Relaxed structures: SrWO4

In SrWO4, one W atom in 4 was replaced by Co or Re. All runs used one cell of 24 atoms, in which the atoms and the lattice relaxed.

Co substituting for W in SrWO4 (C2/c), 1 in 4, spin-polarized, relaxed in HSE06:
24
Lattice="-2.7236 -2.6999 6.0348 2.7236 2.6999 6.0348 -5.413 5.3656 0" pbc="T T T"
O -3.984 4.641 2.017
O -1.43 0.718 2.174
Sr 0.009 2.691 3.062
O -2.023 -1.167 3.908
O -3.407 1.15 3.908
O -1.973 4.093 3.993
O -3.423 6.656 3.993
O -4.707 4.074 5.013
O -0.709 1.329 5.128
Sr -2.68 2.674 6.047
Sr 2.697 2.709 6.047
W -5.399 5.361 6.036
W 0.003 5.388 6.036
O -1.28 -0.727 7.024
O -4.15 0.71 7.024
O -1.321 4.68 6.978
O -4.075 6.069 6.978
O -4.136 3.408 8.051
O -1.276 1.965 8.209
W -5.422 2.674 9.035
Co 0.009 2.691 8.997
Sr -2.698 5.374 9.001
O -3.413 3.975 11.048
O -1.998 1.354 11.163

Co substituting for W in SrWO4 (C2/c), 1 in 4, spin-polarized, relaxed in PBEsol (doubtful):
24
Lattice="-2.6754 -2.6738 5.9718 2.6754 2.6738 5.9718 -5.3518 5.3486 0" pbc="T T T"
O -3.965 4.61 1.978
O -1.521 0.755 2.074
Co -2.676 0 2.997
Sr 0 2.674 3.028
O -1.921 -1.149 3.928
O -3.431 1.149 3.928
O -1.94 4.06 3.966
O -3.413 6.637 3.966
O -0.721 1.336 5.043
O -4.631 4.06 4.951
Sr -2.657 2.66 5.97
Sr 2.657 2.688 5.97
W -0.011 5.342 5.972
W -5.341 5.354 5.972
O -1.349 4.633 6.907
O -4.004 6.064 6.907
O -1.275 -0.73 6.986
O -4.076 0.731 6.986
O -4.062 3.413 7.95
O -1.155 1.919 8.046
W -5.352 2.675 8.943
Sr -2.676 5.348 8.915
O -3.397 3.963 10.923
O -1.955 1.338 11.015

Co substituting for W in SrWO4 (C2/c), 1 in 4, spin-polarized, relaxed in r2SCAN:
24
Lattice="-2.7204 -2.694 5.9951 2.7204 2.694 5.9951 -5.4015 5.3487 0" pbc="T T T"
Sr -0.02 0.017 0.009
O -3.974 4.608 1.991
O -1.426 0.733 2.138
Sr 0.01 2.684 3.037
O -2.002 -1.172 3.896
O -3.42 1.153 3.896
O -1.951 4.081 3.98
O -3.431 6.636 3.98
O -4.678 4.057 4.973
O -0.721 1.322 5.08
Sr -2.68 2.657 6.004
W -5.384 5.345 5.999
W 0.002 5.372 5.999
O -1.321 4.645 6.942
O -4.061 6.072 6.942
O -1.277 -0.738 6.993
O -4.144 0.719 6.993
O -4.128 3.415 7.986
O -1.275 1.941 8.133
Co 0.01 2.684 8.946
Sr -2.691 5.358 8.947
W -5.411 2.665 8.975
O -3.424 3.966 10.968
O -1.98 1.352 11.075

Co substituting for W in SrWO4 (C2/c), 1 in 4, spin-polarized, relaxed in r2SCAN+rVV10:
24
Lattice="-2.7115 -2.6773 5.9487 2.7115 2.6773 5.9487 -5.3824 5.3141 0" pbc="T T T"
O -3.957 4.564 1.962
O -1.416 0.722 2.122
Sr 0.01 2.667 3.011
O -1.964 -1.154 3.887
O -3.438 1.134 3.887
O -1.932 4.054 3.954
O -3.43 6.595 3.954
O -4.642 4.026 4.926
O -0.724 1.317 5.031
W -5.36 5.31 5.949
W -0.002 5.338 5.949
Sr -2.728 -2.655 5.953
Sr -2.674 2.634 5.953
O -1.27 -0.739 6.946
O -4.132 0.719 6.946
O -1.316 4.601 6.893
O -4.046 6.048 6.893
O -4.117 3.407 7.911
O -1.275 1.935 8.071
W -5.393 2.647 8.901
Co 0.01 2.667 8.887
Sr -2.681 5.324 8.878
O -3.431 3.945 10.875
O -1.967 1.34 10.98

Re substituting for W in SrWO4 (C2/c), 1 in 4, spin-polarized, relaxed in HSE06:
24
Lattice="-2.7258 -2.7243 6.0035 2.7258 2.7243 6.0035 -5.4501 5.4472 0" pbc="T T T"
W -2.724 2.724 0.002
O -3.994 4.689 2.011
O -1.377 0.748 2.119
Sr 0 2.724 3.036
O -1.978 -1.345 3.886
O -3.473 1.345 3.886
O -1.968 4.179 3.988
O -3.481 6.716 3.988
O -0.775 1.278 5.047
O -4.719 4.165 5.014
W -0.001 0 6.006
Sr -8.164 2.73 6.002
Sr -2.737 2.716 6.002
O -1.279 -0.743 6.994
O -4.172 0.742 6.994
O -1.282 4.68 6.964
O -4.167 6.215 6.964
O -4.182 3.482 8.014
O -1.348 1.976 8.122
W -5.45 2.723 9.002
Re 0 2.724 9.003
Sr -2.725 5.448 8.973
O -3.457 4.006 11.018
O -1.95 1.445 11.051

Re substituting for W in SrWO4 (C2/c), 1 in 4, spin-polarized, relaxed in PBEsol:
24
Lattice="-2.7061 -2.7041 5.9203 2.7061 2.7041 5.9203 -5.4108 5.4069 0" pbc="T T T"
O -3.968 4.623 1.96
O -1.355 0.768 2.073
Sr 0 2.704 2.998
O -1.938 -1.347 3.847
O -3.474 1.347 3.847
O -1.923 4.145 3.955
O -3.487 6.67 3.955
O -4.655 4.124 4.924
O -0.802 1.266 4.956
Sr -2.694 -2.693 5.919
W -5.412 0.004 5.923
Sr -2.717 2.692 5.919
W -5.41 5.403 5.923
O -1.275 -0.766 6.921
O -4.137 0.766 6.921
O -1.276 4.613 6.887
O -4.134 6.202 6.887
O -4.148 3.488 7.881
O -1.35 1.936 7.994
Sr -2.705 5.407 8.845
W -5.411 2.703 8.877
Re 0 2.704 8.877
O -3.461 3.987 10.844
O -1.904 1.437 10.876

Re substituting for W in SrWO4 (C2/c), 1 in 4, spin-polarized, relaxed in r2SCAN:
24
Lattice="-2.719 -2.7178 5.9681 2.719 2.7178 5.9681 -5.4374 5.4349 0" pbc="T T T"
O -3.983 4.659 1.987
O -1.363 0.756 2.099
Sr 0 2.718 3.021
O -1.963 -1.353 3.868
O -3.475 1.352 3.868
O -1.944 4.171 3.978
O -3.493 6.7 3.978
O -0.793 1.272 5.006
O -4.693 4.151 4.973
W -5.437 0.002 5.97
Sr -8.143 2.727 5.967
Sr -2.732 2.708 5.967
W -5.438 5.432 5.97
O -1.279 4.651 6.932
O -4.158 6.22 6.932
O -1.278 -0.756 6.966
O -4.16 0.756 6.966
O -4.173 3.494 7.956
O -1.356 1.961 8.068
Re 0 2.718 8.949
Sr -2.719 5.435 8.917
W -5.438 2.717 8.95
O -3.463 4.002 10.941
O -1.926 1.446 10.974

Re substituting for W in SrWO4 (C2/c), 1 in 4, spin-polarized, relaxed in r2SCAN+rVV10:
24
Lattice="-2.7066 -2.7043 5.9193 2.7066 2.7043 5.9193 -5.4108 5.4061 0" pbc="T T T"
O -3.962 4.619 1.961
O -1.357 0.764 2.072
Sr 0.001 2.704 2.997
O -1.943 -1.346 3.846
O -3.469 1.344 3.846
O -1.92 4.151 3.954
O -3.489 6.663 3.954
O -4.656 4.126 4.925
O -0.802 1.261 4.956
W -5.412 0.003 5.922
Sr -8.105 2.712 5.918
Sr -2.718 2.693 5.918
W -5.411 5.401 5.922
O -1.272 -0.766 6.919
O -4.14 0.765 6.919
O -1.27 4.611 6.885
O -4.14 6.202 6.885
O -4.155 3.49 7.881
O -1.349 1.939 7.991
Sr -2.705 5.407 8.843
W -5.411 2.702 8.875
Re 0.001 2.704 8.874
O -3.46 3.983 10.844
O -1.903 1.442 10.875
